Relaxed structures: ZrTiN2

In ZrTiN2, one Ti atom in 6 (site 1 of 3) was replaced by Mo or Hf. All runs used one cell of 24 atoms, in which the atoms and the lattice relaxed.

ZrTiN2 (Pm), relaxed in PBE (VASP):
{"group": "Pm", "cell": {"a": 4.453, "b": 4.452, "c": 7.035, "beta": 108.42}, "sites": [["N", "1a", 0.1638, 0, 0.3277], ["N", "1a", 0.5007, 0, 0.0013], ["N", "1a", 0.8361, 0, 0.6722], ["N", "1b", 0.3352, 0.5, 0.6705], ["N", "1b", 0.6671, 0.5, 0.3342], ["N", "1b", 0.9966, 0.5, 0.9932], ["Ti", "1a", 0.997, 0, 0.9939], ["Ti", "1b", 0.4959, 0.5, 0.9919], ["Ti", "1b", 0.8427, 0.5, 0.6853], ["Zr", "1a", 0.3386, 0, 0.6771], ["Zr", "1a", 0.6639, 0, 0.3278], ["Zr", "1b", 0.1624, 0.5, 0.3248]]}

Mo substituting for Ti (site 1 of 3) in ZrTiN2 (Pm), 1 in 6, relaxed in PBE (VASP):
24
Lattice="4.4546 4.4567 0.0022 -4.4546 4.4567 0.0022 0 -2.225 6.6814" pbc="T T T"
N 0 2.255 0.009
N 0 6.599 0.007
N -2.229 2.232 2.222
Zr 0 2.216 2.165
N 2.229 2.232 2.222
Zr -2.231 4.461 2.176
N 0 4.457 2.196
Zr 2.231 4.461 2.176
Zr 0 6.7 2.176
N 0 -0.002 2.263
N 0 6.681 4.448
Zr 0 -0.011 4.548
N 0 2.23 4.491
N -2.226 4.462 4.484
Zr 0 4.467 4.53
N 2.226 4.462 4.484
Ti -2.205 2.232 4.579
Ti 2.205 2.232 4.579
Ti 0 2.23 6.641
N -2.186 2.253 6.637
N 2.186 2.253 6.637
Ti -2.158 4.498 6.622
Ti 2.158 4.498 6.622
Mo 0 6.624 6.68

Hf substituting for Ti (site 1 of 3) in ZrTiN2 (Pm), 1 in 6, relaxed in PBE (VASP):
24
Lattice="4.4717 4.4727 -0.0008 -4.4717 4.4727 -0.0008 0 -2.2375 6.7082" pbc="T T T"
N 0 2.25 0.009
N 0 6.695 0.005
N 0 -0.001 2.207
N -2.237 2.236 2.238
N 2.237 2.236 2.238
Zr 0 2.25 2.223
Zr -2.221 4.472 2.214
N 0 4.474 2.187
Zr 2.221 4.472 2.214
Zr 0 6.695 2.225
Zr 0 0.016 4.516
N 0 2.235 4.518
N -2.236 4.472 4.503
Zr 0 4.454 4.515
N 2.236 4.472 4.503
N 0 6.709 4.489
Ti -2.183 2.235 4.565
Ti 2.183 2.235 4.565
Ti -2.237 4.472 6.641
Ti 2.237 4.472 6.641
N -2.219 2.235 6.669
Ti 0 2.237 6.666
N 2.219 2.235 6.669
Hf 0 6.706 6.673
